Relaxed structures: CaZn2P2

In CaZn2P2, one P atom in 12 was replaced by Ge, Se or Te. All runs used one cell of 30 atoms, in which the atoms and the lattice relaxed.

Ge substituting for P in CaZn2P2 (P-3m1), 1 in 12, relaxed in r2SCAN (VASP):
{"group": "P31m", "cell": {"a": 6.965, "c": 13.691}, "sites": [["Ca", "3c", 0, 0.332, 0], ["Ca", "3c", 0, 0.3375, 0.5005], ["Ge", "1a", 0, 0, 0.3719], ["P", "1a", 0, 0, 0.8675], ["P", "2b", "1/3", "2/3", 0.3655], ["P", "2b", "1/3", "2/3", 0.8684], ["P", "3c", 0, 0.6659, 0.13], ["P", "3c", 0, 0.6666, 0.6332], ["Zn", "1a", 0, 0, 0.1857], ["Zn", "1a", 0, 0, 0.6823], ["Zn", "2b", "1/3", "2/3", 0.1823], ["Zn", "2b", "1/3", "2/3", 0.6849], ["Zn", "3c", 0, 0.6656, 0.3156], ["Zn", "3c", 0, 0.6665, 0.8174]]}

Ge substituting for P in CaZn2P2 (P-3m1), 1 in 12, relaxed in PBEsol (VASP):
{"group": "P31m", "cell": {"a": 6.919, "c": 13.515}, "sites": [["Ca", "3c", 0, 0.3321, 0.0001], ["Ca", "3c", 0, 0.338, 0.5004], ["Ge", "1a", 0, 0, 0.3735], ["P", "1a", 0, 0, 0.8686], ["P", "2b", "1/3", "2/3", 0.3669], ["P", "2b", "1/3", "2/3", 0.8693], ["P", "3c", 0, 0.6661, 0.1291], ["P", "3c", 0, 0.6669, 0.6317], ["Zn", "1a", 0, 0, 0.1854], ["Zn", "1a", 0, 0, 0.6826], ["Zn", "2b", "1/3", "2/3", 0.1827], ["Zn", "2b", "1/3", "2/3", 0.6844], ["Zn", "3c", 0, 0.6648, 0.3162], ["Zn", "3c", 0, 0.6664, 0.8169]]}

Se substituting for P in CaZn2P2 (P-3m1), 1 in 12, relaxed in r2SCAN (VASP):
{"group": "P31m", "cell": {"a": 7.037, "c": 13.539}, "sites": [["Ca", "3c", 0, 0.3344, 0.998], ["Ca", "3c", 0, 0.3378, 0.5051], ["P", "1a", 0, 0, 0.8688], ["P", "2b", "1/3", "2/3", 0.3706], ["P", "2b", "1/3", "2/3", 0.8685], ["P", "3c", 0, 0.6659, 0.1334], ["P", "3c", 0, 0.6673, 0.6338], ["Se", "1a", 0, 0, 0.3678], ["Zn", "1a", 0, 0, 0.1677], ["Zn", "1a", 0, 0, 0.6844], ["Zn", "2b", "1/3", "2/3", 0.1793], ["Zn", "2b", "1/3", "2/3", 0.6845], ["Zn", "3c", 0, 0.6381, 0.3128], ["Zn", "3c", 0, 0.6668, 0.8187]]}

Se substituting for P in CaZn2P2 (P-3m1), 1 in 12, relaxed in PBEsol (VASP):
{"group": "P31m", "cell": {"a": 6.991, "c": 13.364}, "sites": [["Ca", "3c", 0, 0.3345, 0.9982], ["Ca", "3c", 0, 0.3379, 0.505], ["P", "1a", 0, 0, 0.87], ["P", "2b", "1/3", "2/3", 0.3718], ["P", "2b", "1/3", "2/3", 0.8695], ["P", "3c", 0, 0.6658, 0.1319], ["P", "3c", 0, 0.6674, 0.6327], ["Se", "1a", 0, 0, 0.3675], ["Zn", "1a", 0, 0, 0.168], ["Zn", "1a", 0, 0, 0.6842], ["Zn", "2b", "1/3", "2/3", 0.1799], ["Zn", "2b", "1/3", "2/3", 0.6841], ["Zn", "3c", 0, 0.6393, 0.3131], ["Zn", "3c", 0, 0.6668, 0.8191]]}

Te substituting for P in CaZn2P2 (P-3m1), 1 in 12, relaxed in r2SCAN (VASP):
{"group": "P31m", "cell": {"a": 7.077, "c": 13.629}, "sites": [["Ca", "3c", 0, 0.3339, 0.9972], ["Ca", "3c", 0, 0.3458, 0.5092], ["P", "1a", 0, 0, 0.8692], ["P", "2b", "1/3", "2/3", 0.3711], ["P", "2b", "1/3", "2/3", 0.8688], ["P", "3c", 0, 0.6628, 0.1315], ["P", "3c", 0, 0.6687, 0.6364], ["Te", "1a", 0, 0, 0.3661], ["Zn", "1a", 0, 0, 0.1623], ["Zn", "1a", 0, 0, 0.6855], ["Zn", "2b", "1/3", "2/3", 0.1757], ["Zn", "2b", "1/3", "2/3", 0.6871], ["Zn", "3c", 0, 0.6213, 0.3095], ["Zn", "3c", 0, 0.6668, 0.8201]]}

Te substituting for P in CaZn2P2 (P-3m1), 1 in 12, relaxed in PBEsol (VASP):
{"group": "P31m", "cell": {"a": 7.029, "c": 13.45}, "sites": [["Ca", "3c", 0, 0.3343, 0.9973], ["Ca", "3c", 0, 0.3457, 0.5091], ["P", "1a", 0, 0, 0.8706], ["P", "2b", "1/3", "2/3", 0.3726], ["P", "2b", "1/3", "2/3", 0.8698], ["P", "3c", 0, 0.6628, 0.1302], ["P", "3c", 0, 0.6689, 0.6353], ["Te", "1a", 0, 0, 0.3657], ["Zn", "1a", 0, 0, 0.161], ["Zn", "1a", 0, 0, 0.6856], ["Zn", "2b", "1/3", "2/3", 0.1766], ["Zn", "2b", "1/3", "2/3", 0.6866], ["Zn", "3c", 0, 0.6226, 0.3098], ["Zn", "3c", 0, 0.6668, 0.8203]]}
